Relaxed structures: Ag3Cu

Films of Ag3Cu were cut with (10-10) or (11-20) faces. Each has the bulk's composition, and bare surfaces. Indices refer to the conventional cell of the ordered crystal (R-3m). On the cubic axes of the simpler crystal in which Cu and Ag aren't told apart, (10-10) is of the type {211} and (11-20) is of the type {110}. The in-plane lattice was held at the bulk's, and all atoms relaxed.

Ag3Cu (R-3m), relaxed in r2SCAN:
{"group": "R-3m", "cell": {"a": 2.85, "c": 27.195}, "sites": [["Ag", "3b", 0, 0, 0.5], ["Ag", "6c", 0, 0, 0.2553], ["Cu", "3a", 0, 0, 0]]}

Ag3Cu (R-3m), relaxed in PBEsol:
{"group": "R-3m", "cell": {"a": 2.82, "c": 26.92}, "sites": [["Ag", "3b", 0, 0, 0.5], ["Ag", "6c", 0, 0, 0.2549], ["Cu", "3a", 0, 0, 0]]}

The (10-10) surface of Ag3Cu (R-3m), 8.1 Å film, relaxed in r2SCAN:
40
Lattice="2.8499 0 0 0 27.1961 0 0 0 20.3259" pbc="T T F"
Ag 1.425 16.363 6.314
Ag 1.425 23.087 6.508
Ag 1.425 1.975 6.805
Ag 0 11.383 6.871
Cu 1.425 9.222 7.223
Cu 0 18.306 7.448
Ag 0 4.419 7.501
Ag 0 25.346 7.482
Ag 1.425 13.703 7.657
Ag 1.425 20.494 7.728
Ag 1.425 6.789 8.27
Cu 1.425 0.039 8.664
Ag 0 15.961 8.687
Ag 0 22.762 8.906
Ag 0 2.193 9.216
Cu 0 8.888 9.152
Ag 1.425 11.21 9.367
Cu 1.425 18.17 9.51
Ag 1.425 25.015 10.047
Ag 1.425 4.576 10.078
Ag 0 13.555 10.248
Ag 0 20.312 10.279
Cu 0 27.157 10.816
Ag 0 6.921 10.959
Ag 1.425 15.938 11.11
Cu 1.425 9.243 11.174
Ag 1.425 22.564 11.42
Ag 1.425 2.17 11.639
Cu 0 18.092 11.662
Ag 0 11.341 12.056
Ag 0 24.832 12.598
Ag 0 4.428 12.669
Ag 1.425 13.712 12.825
Ag 1.425 19.981 12.844
Cu 1.425 27.021 12.878
Cu 0 8.909 13.103
Ag 1.425 6.748 13.454
Ag 0 16.156 13.521
Ag 0 22.24 13.818
Ag 0 1.768 14.012

The (10-10) surface of Ag3Cu (R-3m), 8.1 Å film, relaxed in PBEsol:
40
Lattice="2.8198 0 0 0 26.9194 0 0 0 20.3259" pbc="T T F"
Ag 1.41 16.15 6.352
Ag 1.41 22.81 6.537
Ag 1.41 1.986 6.828
Ag 0 11.261 6.938
Cu 1.41 9.105 7.21
Cu 0 18.101 7.449
Ag 0 4.385 7.531
Ag 0 25.046 7.504
Ag 1.41 13.557 7.702
Ag 1.41 20.27 7.786
Ag 1.41 6.721 8.3
Cu 1.41 0.033 8.637
Ag 0 15.798 8.71
Ag 0 22.521 8.918
Cu 0 8.816 9.15
Ag 0 2.167 9.216
Ag 1.41 11.106 9.398
Cu 1.41 17.988 9.523
Ag 1.41 24.758 10.024
Ag 1.41 4.52 10.069
Ag 0 13.426 10.257
Ag 0 20.108 10.301
Cu 0 26.878 10.803
Ag 0 6.84 10.928
Ag 1.41 15.78 11.109
Cu 1.41 9.13 11.176
Ag 1.41 22.345 11.408
Ag 1.41 2.149 11.616
Cu 0 17.913 11.689
Ag 0 11.226 12.026
Ag 0 24.596 12.54
Ag 0 4.389 12.624
Ag 1.41 13.562 12.795
Ag 1.41 19.819 12.822
Cu 1.41 26.764 12.877
Cu 0 8.841 13.116
Ag 1.41 6.686 13.388
Ag 0 15.96 13.497
Ag 0 22.056 13.789
Ag 0 1.796 13.974

The (11-20) surface of Ag3Cu (R-3m), 12.7 Å film, relaxed in r2SCAN:
36
Lattice="9.2135 -0.0007 0 -0.8812 4.8569 0 0 0 24.279" pbc="T T F"
Ag 4.607 0 6.379
Ag 1.876 1.217 6.492
Ag 6.457 3.639 6.492
Cu -0.441 2.428 7.061
Ag 4.166 2.428 7.717
Ag 6.744 1.15 7.823
Ag 1.589 3.706 7.823
Cu 0 0 8.064
Ag 4.607 0 9.264
Ag 1.964 1.262 9.296
Ag 6.368 3.594 9.296
Cu -0.441 2.428 9.502
Cu 0 0 10.744
Ag 6.807 1.174 10.718
Ag 4.166 2.428 10.692
Ag 1.526 3.683 10.718
Ag 4.607 0 12.14
Ag 1.945 1.244 12.14
Cu -0.441 2.428 12.14
Ag 6.387 3.612 12.14
Cu 0 0 13.535
Ag 6.807 1.174 13.561
Ag 4.166 2.428 13.587
Ag 1.526 3.683 13.561
Cu -0.441 2.428 14.777
Ag 4.607 0 15.015
Ag 1.964 1.262 14.983
Ag 6.368 3.594 14.983
Cu 0 0 16.215
Ag 6.744 1.15 16.456
Ag 1.589 3.706 16.456
Ag 4.166 2.428 16.562
Cu -0.441 2.428 17.218
Ag 1.876 1.217 17.787
Ag 6.457 3.639 17.787
Ag 4.607 0 17.9

The (11-20) surface of Ag3Cu (R-3m), 12.7 Å film, relaxed in PBEsol:
36
Lattice="9.1196 -0.0001 0 -0.8719 4.8056 0 0 0 24.279" pbc="T T F"
Ag 4.56 0 6.458
Ag 1.878 1.196 6.552
Ag 6.37 3.609 6.552
Cu -0.436 2.403 7.048
Ag 4.124 2.403 7.784
Ag 6.678 1.155 7.88
Ag 1.569 3.651 7.88
Cu 0 0 8.087
Ag 4.56 0 9.298
Ag 1.952 1.237 9.328
Ag 6.296 3.569 9.328
Cu -0.436 2.403 9.491
Ag 6.734 1.174 10.734
Ag 4.124 2.403 10.712
Ag 1.514 3.632 10.734
Cu 0 0 10.76
Ag 4.56 0 12.14
Ag 1.935 1.222 12.14
Cu -0.436 2.403 12.14
Ag 6.313 3.583 12.14
Cu 0 0 13.519
Ag 6.734 1.174 13.545
Ag 1.514 3.632 13.545
Ag 4.124 2.403 13.567
Cu -0.436 2.403 14.788
Ag 4.56 0 14.981
Ag 1.952 1.237 14.951
Ag 6.296 3.569 14.951
Cu 0 0 16.192
Ag 6.678 1.155 16.399
Ag 1.569 3.651 16.399
Ag 4.124 2.403 16.495
Cu -0.436 2.403 17.231
Ag 1.878 1.196 17.727
Ag 6.37 3.609 17.727
Ag 4.56 0 17.821
